Crystal record: LuIn3Al4O12 (R3)

This crystal was built from LuAlO3 (R3c; itself made from Al2O3 by substitution) by replacing 75% of the Lu by In in an ordered pattern.

How was it computed?
r2SCAN: meta-GGA DFT (VASP), gave the structure
HSE06@PBE: hybrid DFT (GPAW), at the r2SCAN geometry
PBEsol: plane-wave DFT (VASP), relaxed for itself

Computing times, on virtual CPUs of a shared Intel Xeon server
Method | k-points | One run
r2SCAN (VASP) | 5×5×5 | not given
PBEsol (VASP) | 5×5×5 | not given
mBJ (VASP) | 5×5×5 | not given
HSE06@PBE (GPAW) | 3×3×3 | 13 min on 6 CPUs
One run is the wall time to compute the 20-atom cell from scratch, at fixed geometry with those k-points, plus any analysis of its bands, orbitals and charges, which differs between methods.

Where are the atoms?
Trigonal, R3 (No. 146, hexagonal axes), with a = 5.165 Å, c = 26.390 Å
O 9b (0.0103, 0.4006, 0.2951), 9b (0.0753, 0.3242, 0.1291), 9b (0.3468, 0.2756, 0.2115), 9b (0.0059, 0.6043, 0.0460)
Al 3a (0, 0, 0.1756), 3a (0, 0, 0.6747), 3a (0, 0, 0.4264), 3a (0, 0, 0.9249)
In 3a (0, 0, 0.0648), 3a (0, 0, 0.5633), 3a (0, 0, 0.3146)
Lu 3a (0, 0, 0.8106)

Lu has 6 O at 2.17 to 2.34 Å; Al has 6 O at 1.86 to 1.99 Å; In has 6 O at 2.11 to 2.31 Å.

What is known of its stability?
At 0 K, the machine-learned potential SevenNet-l3i5 finds no imaginary vibration in a supercell of 80 atoms. Its r2SCAN energy of mixing from LuAlO3 and InAlO3 in the R3c structure is +7 meV/atom.

What does the calculation predict?
Method | Band gap (eV) | Formation energy (eV/atom) | Volume per atom (Å³) | Harmonic-mean electron mass (m_e)
r2SCAN | 3.35 | −2.818 | 10.16 | 0.342
HSE06@PBE | 4.34 | n/a | n/a | n/a
PBEsol | 2.66 | −2.608 | 10.19 | 0.310

In r2SCAN the gap is indirect; the valence edge is mainly O p; the conduction edge is mainly In s, O s and O p.